Relaxed structures: Ta3Nb2C5

A uniaxial stress strained Ta3Nb2C5 along [11-20]. Positive strain is tensile. Indices refer to the conventional cell of the ordered crystal (R-3m). On the cubic axes of the simpler crystal in which Nb and Ta aren't told apart, [11-20] is of the type <110>. The atoms and the rest of the lattice relaxed, so that the only stress is the imposed one.

Ta3Nb2C5 (R-3m), -1% uniaxial strain along [11-20], relaxed in PBEsol (VASP):
{"group": "C2/m", "cell": {"a": 5.451, "b": 3.11, "c": 13.006, "beta": 97.87}, "sites": [["C", "2a", 0, 0, 0], ["C", "4i", 0.0997, 0.5, 0.799], ["C", "4i", 0.2, 0, 0.6], ["Nb", "4i", 0.2001, 0.5, 0.0998], ["Ta", "2d", 0, 0.5, 0.5], ["Ta", "4i", 0.0998, 0, 0.2999]]}

Ta3Nb2C5 (R-3m), +1% uniaxial strain along [11-20], relaxed in PBEsol (VASP):
{"group": "C2/m", "cell": {"a": 5.431, "b": 3.173, "c": 12.942, "beta": 98.19}, "sites": [["C", "2a", 0, 0, 0], ["C", "4i", 0.0996, 0.5, 0.7989], ["C", "4i", 0.2, 0, 0.6], ["Nb", "4i", 0.2, 0.5, 0.0998], ["Ta", "2d", 0, 0.5, 0.5], ["Ta", "4i", 0.1, 0, 0.2999]]}

Ta3Nb2C5 (R-3m), +2% uniaxial strain along [11-20], relaxed in PBEsol (VASP):
{"group": "C2/m", "cell": {"a": 5.42, "b": 3.204, "c": 12.909, "beta": 98.33}, "sites": [["C", "2a", 0, 0, 0], ["C", "4i", 0.0995, 0.5, 0.7989], ["C", "4i", 0.1999, 0, 0.6], ["Nb", "4i", 0.2, 0.5, 0.0998], ["Ta", "2d", 0, 0.5, 0.5], ["Ta", "4i", 0.1001, 0, 0.2999]]}

Ta3Nb2C5 (R-3m), +2% uniaxial strain along [11-20], other dimensions held, relaxed in PBEsol (VASP):
{"group": "C2/m", "cell": {"a": 5.441, "b": 3.204, "c": 12.974, "beta": 98.04}, "sites": [["C", "2a", 0, 0, 0], ["C", "4i", 0.0994, 0.5, 0.7988], ["C", "4i", 0.1999, 0, 0.6], ["Nb", "4i", 0.2, 0.5, 0.0998], ["Ta", "2d", 0, 0.5, 0.5], ["Ta", "4i", 0.1, 0, 0.2999]]}
